Relaxed structures: Mo3PtS7Te

A uniaxial stress strained Mo3PtS7Te along [100]. Positive strain is tensile. Indices refer to the conventional cell of the ordered crystal (Pm). The atoms and the rest of the lattice relaxed, so that the only stress is the imposed one.

Mo3PtS7Te (Pm), -2.4% uniaxial strain along [100], relaxed in r2SCAN+D3(BJ) (VASP):
{"group": "Pm", "cell": {"a": 5.514, "b": 3.338, "c": 12.794, "beta": 96.05}, "sites": [["Mo", "1a", 0.3103, 0, 0.263], ["Mo", "1a", 0.6726, 0, 0.7628], ["Mo", "1b", 0.8201, 0.5, 0.262], ["Pt", "1b", 0.2665, 0.5, 0.7127], ["S", "1a", 0.2964, 0, 0.8402], ["S", "1a", 0.387, 0, 0.6039], ["S", "1a", 0.6804, 0, 0.3783], ["S", "1b", 0.1236, 0.5, 0.1437], ["S", "1b", 0.181, 0.5, 0.3835], ["S", "1b", 0.7997, 0.5, 0.8899], ["S", "1b", 0.85, 0.5, 0.6497], ["Te", "1a", 0.6123, 0, 0.1102]]}

Mo3PtS7Te (Pm), -2.4% uniaxial strain along [100], relaxed in rev-vdW-DF2 (VASP):
{"group": "Pm", "cell": {"a": 5.514, "b": 3.342, "c": 12.783, "beta": 96.06}, "sites": [["Mo", "1a", 0.3112, 0, 0.2628], ["Mo", "1a", 0.6716, 0, 0.7631], ["Mo", "1b", 0.8206, 0.5, 0.2619], ["Pt", "1b", 0.2653, 0.5, 0.7132], ["S", "1a", 0.295, 0, 0.8424], ["S", "1a", 0.3866, 0, 0.6027], ["S", "1a", 0.6817, 0, 0.3794], ["S", "1b", 0.1242, 0.5, 0.1424], ["S", "1b", 0.1823, 0.5, 0.3843], ["S", "1b", 0.8014, 0.5, 0.891], ["S", "1b", 0.847, 0.5, 0.6487], ["Te", "1a", 0.613, 0, 0.1083]]}

Mo3PtS7Te (Pm), -1.2% uniaxial strain along [100], relaxed in r2SCAN+D3(BJ) (VASP):
{"group": "Pm", "cell": {"a": 5.582, "b": 3.326, "c": 12.773, "beta": 95.98}, "sites": [["Mo", "1a", 0.3096, 0, 0.263], ["Mo", "1a", 0.6713, 0, 0.7628], ["Mo", "1b", 0.8204, 0.5, 0.2619], ["Pt", "1b", 0.2675, 0.5, 0.7126], ["S", "1a", 0.2982, 0, 0.8406], ["S", "1a", 0.3889, 0, 0.6035], ["S", "1a", 0.6782, 0, 0.3779], ["S", "1b", 0.123, 0.5, 0.1436], ["S", "1b", 0.179, 0.5, 0.3835], ["S", "1b", 0.7992, 0.5, 0.8897], ["S", "1b", 0.8528, 0.5, 0.6505], ["Te", "1a", 0.6121, 0, 0.1105]]}

Mo3PtS7Te (Pm), -1.2% uniaxial strain along [100], relaxed in rev-vdW-DF2 (VASP):
{"group": "Pm", "cell": {"a": 5.582, "b": 3.33, "c": 12.755, "beta": 96.0}, "sites": [["Mo", "1a", 0.3109, 0, 0.2626], ["Mo", "1a", 0.6698, 0, 0.7633], ["Mo", "1b", 0.8213, 0.5, 0.2617], ["Pt", "1b", 0.2658, 0.5, 0.7132], ["S", "1a", 0.2965, 0, 0.843], ["S", "1a", 0.388, 0, 0.6025], ["S", "1a", 0.68, 0, 0.3789], ["S", "1b", 0.1239, 0.5, 0.142], ["S", "1b", 0.1806, 0.5, 0.3841], ["S", "1b", 0.8007, 0.5, 0.8909], ["S", "1b", 0.8493, 0.5, 0.6496], ["Te", "1a", 0.6132, 0, 0.1084]]}

Mo3PtS7Te (Pm), +1.2% uniaxial strain along [100], relaxed in r2SCAN+D3(BJ) (VASP):
{"group": "Pm", "cell": {"a": 5.718, "b": 3.305, "c": 12.728, "beta": 95.89}, "sites": [["Mo", "1a", 0.3082, 0, 0.2627], ["Mo", "1a", 0.6688, 0, 0.7627], ["Mo", "1b", 0.8213, 0.5, 0.2617], ["Pt", "1b", 0.2692, 0.5, 0.7127], ["S", "1a", 0.3019, 0, 0.8415], ["S", "1a", 0.3916, 0, 0.603], ["S", "1a", 0.6747, 0, 0.3769], ["S", "1b", 0.1218, 0.5, 0.1433], ["S", "1b", 0.1757, 0.5, 0.3831], ["S", "1b", 0.7974, 0.5, 0.8894], ["S", "1b", 0.8577, 0.5, 0.6522], ["Te", "1a", 0.6117, 0, 0.1109]]}

Mo3PtS7Te (Pm), +1.2% uniaxial strain along [100], relaxed in rev-vdW-DF2 (VASP):
{"group": "Pm", "cell": {"a": 5.717, "b": 3.308, "c": 12.704, "beta": 95.93}, "sites": [["Mo", "1a", 0.3095, 0, 0.2624], ["Mo", "1a", 0.6672, 0, 0.7632], ["Mo", "1b", 0.8222, 0.5, 0.2616], ["Pt", "1b", 0.2677, 0.5, 0.7131], ["S", "1a", 0.3003, 0, 0.8439], ["S", "1a", 0.391, 0, 0.6018], ["S", "1a", 0.6762, 0, 0.378], ["S", "1b", 0.1225, 0.5, 0.1417], ["S", "1b", 0.1771, 0.5, 0.3839], ["S", "1b", 0.7995, 0.5, 0.8906], ["S", "1b", 0.8543, 0.5, 0.6511], ["Te", "1a", 0.6125, 0, 0.1088]]}

Mo3PtS7Te (Pm), +2.4% uniaxial strain along [100], relaxed in r2SCAN+D3(BJ) (VASP):
{"group": "Pm", "cell": {"a": 5.785, "b": 3.296, "c": 12.703, "beta": 95.89}, "sites": [["Mo", "1a", 0.3072, 0, 0.2626], ["Mo", "1a", 0.6681, 0, 0.7625], ["Mo", "1b", 0.8214, 0.5, 0.2616], ["Pt", "1b", 0.2705, 0.5, 0.7126], ["S", "1a", 0.3042, 0, 0.8419], ["S", "1a", 0.393, 0, 0.6027], ["S", "1a", 0.6729, 0, 0.3765], ["S", "1b", 0.1208, 0.5, 0.1432], ["S", "1b", 0.174, 0.5, 0.383], ["S", "1b", 0.7966, 0.5, 0.8893], ["S", "1b", 0.8603, 0.5, 0.6529], ["Te", "1a", 0.611, 0, 0.1112]]}

Mo3PtS7Te (Pm), +2.4% uniaxial strain along [100], relaxed in rev-vdW-DF2 (VASP):
{"group": "Pm", "cell": {"a": 5.785, "b": 3.299, "c": 12.68, "beta": 95.94}, "sites": [["Mo", "1a", 0.308, 0, 0.2623], ["Mo", "1a", 0.6669, 0, 0.763], ["Mo", "1b", 0.8218, 0.5, 0.2616], ["Pt", "1b", 0.2695, 0.5, 0.713], ["S", "1a", 0.3032, 0, 0.8442], ["S", "1a", 0.3929, 0, 0.6014], ["S", "1a", 0.674, 0, 0.3776], ["S", "1b", 0.1209, 0.5, 0.1416], ["S", "1b", 0.175, 0.5, 0.3838], ["S", "1b", 0.7992, 0.5, 0.8904], ["S", "1b", 0.8573, 0.5, 0.6519], ["Te", "1a", 0.6113, 0, 0.1091]]}

Mo3PtS7Te (Pm), +2.4% uniaxial strain along [100], other dimensions held, relaxed in r2SCAN+D3(BJ) (VASP):
{"group": "Pm", "cell": {"a": 5.786, "b": 3.315, "c": 12.753, "beta": 96.06}, "sites": [["Mo", "1a", 0.3078, 0, 0.2625], ["Mo", "1a", 0.6677, 0, 0.7626], ["Mo", "1b", 0.8221, 0.5, 0.2616], ["Pt", "1b", 0.2701, 0.5, 0.7126], ["S", "1a", 0.3039, 0, 0.8408], ["S", "1a", 0.3916, 0, 0.6035], ["S", "1a", 0.6745, 0, 0.3759], ["S", "1b", 0.121, 0.5, 0.1438], ["S", "1b", 0.1759, 0.5, 0.3824], ["S", "1b", 0.7954, 0.5, 0.8889], ["S", "1b", 0.8588, 0.5, 0.6535], ["Te", "1a", 0.6111, 0, 0.1118]]}

Mo3PtS7Te (Pm), +2.4% uniaxial strain along [100], other dimensions held, relaxed in rev-vdW-DF2 (VASP):
{"group": "Pm", "cell": {"a": 5.785, "b": 3.319, "c": 12.733, "beta": 96.08}, "sites": [["Mo", "1a", 0.3096, 0, 0.2621], ["Mo", "1a", 0.6656, 0, 0.7632], ["Mo", "1b", 0.8235, 0.5, 0.2614], ["Pt", "1b", 0.2682, 0.5, 0.7132], ["S", "1a", 0.3018, 0, 0.8432], ["S", "1a", 0.3906, 0, 0.6024], ["S", "1a", 0.6764, 0, 0.3768], ["S", "1b", 0.1222, 0.5, 0.1422], ["S", "1b", 0.1778, 0.5, 0.383], ["S", "1b", 0.7971, 0.5, 0.89], ["S", "1b", 0.855, 0.5, 0.6527], ["Te", "1a", 0.6124, 0, 0.1097]]}
